Relaxed structures: In2AsP

Shear strain was applied to In2AsP between [001] and [110]. The strain is the decrease of the right angle between them, in hundredths of a radian. Indices refer to the conventional cell of the ordered crystal (P4/mmm). On the cubic axes of the simpler crystal in which As and P aren't told apart, [001] is of the type <100> and [110] is of the type <100>. Only the atoms relaxed in the strained cells.

In2AsP (P4/mmm), relaxed in r2SCAN (VASP):
{"group": "P4/mmm", "cell": {"a": 3.949, "c": 5.622}, "sites": [["As", "1d", 0.5, 0.5, 0.5], ["In", "1b", 0, 0, 0.5], ["In", "1c", 0.5, 0.5, 0], ["P", "1a", 0, 0, 0]]}

In2AsP (P4/mmm), relaxed in BEEF-vdW (VASP):
{"group": "P4/mmm", "cell": {"a": 4.026, "c": 5.693}, "sites": [["As", "1d", 0.5, 0.5, 0.5], ["In", "1b", 0, 0, 0.5], ["In", "1c", 0.5, 0.5, 0], ["P", "1a", 0, 0, 0]]}

In2AsP (P4/mmm), relaxed in rVV10 (Quantum ESPRESSO):
{"group": "P4/mmm", "cell": {"a": 4.026, "c": 5.684}, "sites": [["As", "1d", 0.5, 0.5, 0.5], ["In", "1b", 0, 0, 0.5], ["In", "1c", 0.5, 0.5, 0], ["P", "1a", 0, 0, 0]]}

In2AsP (P4/mmm), +0.75% shear strain between [001] and [110], relaxed in r2SCAN (VASP):
{"group": "C2/m", "cell": {"a": 5.584, "b": 5.584, "c": 5.621, "beta": 90.43}, "sites": [["As", "2d", 0, 0.5, 0.5], ["In", "2b", 0, 0.5, 0], ["In", "2c", 0, 0, 0.5], ["P", "2a", 0, 0, 0]]}

In2AsP (P4/mmm), +0.75% shear strain between [001] and [110], relaxed in PBEsol (GPAW):
{"group": "C2/m", "cell": {"a": 5.553, "b": 5.553, "c": 5.545, "beta": 90.43}, "sites": [["As", "2d", 0, 0.5, 0.5], ["In", "2b", 0, 0.5, 0], ["In", "2c", 0, 0, 0.5], ["P", "2a", 0, 0, 0]]}

In2AsP (P4/mmm), +0.75% shear strain between [001] and [110], relaxed in BEEF-vdW (VASP):
{"group": "C2/m", "cell": {"a": 5.693, "b": 5.693, "c": 5.693, "beta": 90.43}, "sites": [["As", "2d", 0, 0.5, 0.5], ["In", "2b", 0, 0.5, 0], ["In", "2c", 0, 0, 0.5], ["P", "2a", 0, 0, 0]]}

In2AsP (P4/mmm), +0.75% shear strain between [001] and [110], relaxed in rVV10 (Quantum ESPRESSO):
{"group": "C2/m", "cell": {"a": 5.693, "b": 5.693, "c": 5.684, "beta": 90.43}, "sites": [["As", "2d", 0, 0.5, 0.5], ["In", "2b", 0, 0.5, 0], ["In", "2c", 0, 0, 0.5], ["P", "2a", 0, 0, 0]]}

In2AsP (P4/mmm), +1.5% shear strain between [001] and [110], relaxed in r2SCAN (VASP):
{"group": "C2/m", "cell": {"a": 5.585, "b": 5.584, "c": 5.621, "beta": 90.86}, "sites": [["As", "2d", 0, 0.5, 0.5], ["In", "2b", 0, 0.5, 0], ["In", "2c", 0, 0, 0.5], ["P", "2a", 0, 0, 0]]}

In2AsP (P4/mmm), +1.5% shear strain between [001] and [110], relaxed in PBEsol (GPAW):
{"group": "C2/m", "cell": {"a": 5.553, "b": 5.553, "c": 5.545, "beta": 90.86}, "sites": [["As", "2d", 0, 0.5, 0.5], ["In", "2b", 0, 0.5, 0], ["In", "2c", 0, 0, 0.5], ["P", "2a", 0, 0, 0]]}

In2AsP (P4/mmm), +1.5% shear strain between [001] and [110], relaxed in BEEF-vdW (VASP):
{"group": "C2/m", "cell": {"a": 5.693, "b": 5.693, "c": 5.693, "beta": 90.86}, "sites": [["As", "2d", 0, 0.5, 0.5], ["In", "2b", 0, 0.5, 0], ["In", "2c", 0, 0, 0.5], ["P", "2a", 0, 0, 0]]}

In2AsP (P4/mmm), +1.5% shear strain between [001] and [110], relaxed in rVV10 (Quantum ESPRESSO):
{"group": "C2/m", "cell": {"a": 5.694, "b": 5.693, "c": 5.684, "beta": 90.86}, "sites": [["As", "2d", 0, 0.5, 0.5], ["In", "2b", 0, 0.5, 0], ["In", "2c", 0, 0, 0.5], ["P", "2a", 0, 0, 0]]}

In2AsP (P4/mmm), +2.25% shear strain between [001] and [110], relaxed in r2SCAN (VASP):
{"group": "C2/m", "cell": {"a": 5.585, "b": 5.584, "c": 5.622, "beta": 91.29}, "sites": [["As", "2b", 0, 0.5, 0], ["In", "2a", 0, 0, 0], ["In", "2d", 0, 0.5, 0.5], ["P", "2c", 0, 0, 0.5]]}

In2AsP (P4/mmm), +2.25% shear strain between [001] and [110], relaxed in PBEsol (GPAW):
{"group": "C2/m", "cell": {"a": 5.553, "b": 5.553, "c": 5.545, "beta": 91.29}, "sites": [["As", "2d", 0, 0.5, 0.5], ["In", "2b", 0, 0.5, 0], ["In", "2c", 0, 0, 0.5], ["P", "2a", 0, 0, 0]]}

In2AsP (P4/mmm), +2.25% shear strain between [001] and [110], relaxed in BEEF-vdW (VASP):
{"group": "C2/m", "cell": {"a": 5.693, "b": 5.693, "c": 5.693, "beta": 91.29}, "sites": [["As", "2b", 0, 0.5, 0], ["In", "2a", 0, 0, 0], ["In", "2d", 0, 0.5, 0.5], ["P", "2c", 0, 0, 0.5]]}

In2AsP (P4/mmm), +2.25% shear strain between [001] and [110], relaxed in rVV10 (Quantum ESPRESSO):
{"group": "C2/m", "cell": {"a": 5.694, "b": 5.693, "c": 5.684, "beta": 91.29}, "sites": [["As", "2b", 0, 0.5, 0], ["In", "2a", 0, 0, 0], ["In", "2d", 0, 0.5, 0.5], ["P", "2c", 0, 0, 0.5]]}
